Computed properties of Ti2Au2Cu2InAl (P-4m2)

Ti2Au2Cu2InAl was modelled from Ti2Pt2Cu2InAl (P-4m2) by replacing Pt by Au.

We optimised the atoms and lattice with plane-wave r2SCAN, keeping the symmetry. For comparison we relaxed it with the hybrid HSE06, PBEsol and the machine-learned potential PET-OMat-S.

Computing times, on virtual CPUs of a shared AMD EPYC server
Method | k-points | One run
r2SCAN | 8×8×6 | 73 s on 1 CPU
PBEsol | 8×8×6 | 50 s on 1 CPU
r2SCAN+rVV10 | 8×8×6 | 42 s on 1 CPU
HSE06 | 7×7×5 | 60 s on 6 CPUs
PET-OMat-S | n/a | under 1 s on 1 CPU
One run is the wall time to compute the 8-atom cell from scratch, at fixed geometry with those k-points, plus any analysis of its bands, orbitals and charges, which differs between methods.

HSE06 tends to make a metal's bands too wide and its moments too large, so a GGA is often nearer to measurement. The density of states is a broadened average over interpolated bands, and can be 20% or more from the value at the Fermi level itself.

data_Ti2Au2Cu2InAl
_symmetry_space_group_name_H-M 'P-4m2'
_symmetry_Int_Tables_number 115
_cell_length_a 4.449
_cell_length_b 4.449
_cell_length_c 6.389
_cell_angle_alpha 90
_cell_angle_beta 90
_cell_angle_gamma 90
loop_
_atom_site_label
_atom_site_fract_x
_atom_site_fract_y
_atom_site_fract_z
Al1 0 0 0.5
Ti1 0 0 0
Ti2 0.5 0.5 0.5
Cu1 0.5 0 0.2648
In1 0.5 0.5 0
Au1 0 0.5 0.2724

Property | r2SCAN | HSE06 | PBEsol | PET-OMat-S
Formation energy (eV/atom) | −0.316 | −0.307 | −0.314 | −0.292
Volume per atom (Å³) | 15.80 | 15.87 | 15.55 | 16.14
Bulk modulus (GPa) | n/a | n/a | n/a | 125
Density of states at E_F (states/eV per atom) | 0.45 | 0.37 | 0.52 | n/a
Highest phonon at Γ (cm⁻¹) | n/a | n/a | 282 | 265

It has no band gap in r2SCAN, and the states at the Fermi level are mainly Ti d. It has none in HSE06 either.

At 0 K, PBEsol finds an imaginary vibration in a supercell of 144 atoms, which may only come from too few k-points.